Relaxed structures: Ba3As2Bi

In Ba3As2Bi, a fraction x of the Bi atoms was replaced by Sb. Every composition used one cell of 12 atoms with 2 of these sites, and the atoms and the lattice relaxed.

Ba3As2Bi (P-62m), relaxed in PBEsol (GPAW):
{"group": "P-62m", "cell": {"a": 8.951, "c": 6.609}, "sites": [["As", "4h", "1/3", "2/3", 0.1965], ["Ba", "3f", 0, 0.3329, 0], ["Ba", "3g", 0, 0.6321, 0.5], ["Bi", "2e", 0, 0, 0.2758]]}

Ba3As2Bi (P-62m), relaxed in BEEF-vdW (VASP):
{"group": "P-62m", "cell": {"a": 9.108, "c": 6.799}, "sites": [["As", "4h", "1/3", "2/3", 0.1954], ["Ba", "3f", 0, 0.3343, 0], ["Ba", "3g", 0, 0.6337, 0.5], ["Bi", "2e", 0, 0, 0.2766]]}

Ba3As2Bi (P-62m), relaxed in HSE06 (VASP):
{"group": "P-62m", "cell": {"a": 9.037, "c": 6.66}, "sites": [["As", "4h", "1/3", "2/3", 0.194], ["Ba", "3f", 0, 0.3339, 0], ["Ba", "3g", 0, 0.6343, 0.5], ["Bi", "2e", 0, 0, 0.275]]}

Ba6As4BiSb (P31m), relaxed in PBEsol (GPAW):
{"group": "P31m", "cell": {"a": 8.927, "c": 6.573}, "sites": [["As", "2b", "1/3", "2/3", 0.1968], ["As", "2b", "1/3", "2/3", 0.8036], ["Ba", "3c", 0, 0.3296, 0.0023], ["Ba", "3c", 0, 0.6341, 0.4986], ["Bi", "1a", 0, 0, 0.7184], ["Sb", "1a", 0, 0, 0.278]]}

Ba6As4BiSb (P31m), relaxed in BEEF-vdW (VASP):
{"group": "P31m", "cell": {"a": 9.075, "c": 6.767}, "sites": [["As", "2b", "1/3", "2/3", 0.1962], ["As", "2b", "1/3", "2/3", 0.8047], ["Ba", "3c", 0, 0.3308, 0.0023], ["Ba", "3c", 0, 0.6349, 0.4982], ["Bi", "1a", 0, 0, 0.717], ["Sb", "1a", 0, 0, 0.2795]]}

Ba6As4BiSb (P31m), relaxed in HSE06 (VASP):
{"group": "P31m", "cell": {"a": 9.005, "c": 6.64}, "sites": [["As", "2b", "1/3", "2/3", 0.1946], ["As", "2b", "1/3", "2/3", 0.8062], ["Ba", "3c", 0, 0.3306, 0.002], ["Ba", "3c", 0, 0.635, 0.4985], ["Bi", "1a", 0, 0, 0.7184], ["Sb", "1a", 0, 0, 0.2786]]}

Ba3As2Sb (P-62m), relaxed in PBEsol (GPAW):
{"group": "P-62m", "cell": {"a": 8.892, "c": 6.554}, "sites": [["As", "4h", "1/3", "2/3", 0.1967], ["Ba", "3f", 0, 0.326, 0], ["Ba", "3g", 0, 0.6349, 0.5], ["Sb", "2e", 0, 0, 0.2855]]}

Ba3As2Sb (P-62m), relaxed in BEEF-vdW (VASP):
{"group": "P-62m", "cell": {"a": 9.034, "c": 6.75}, "sites": [["As", "4h", "1/3", "2/3", 0.1957], ["Ba", "3f", 0, 0.3269, 0], ["Ba", "3g", 0, 0.6358, 0.5], ["Sb", "2e", 0, 0, 0.2874]]}
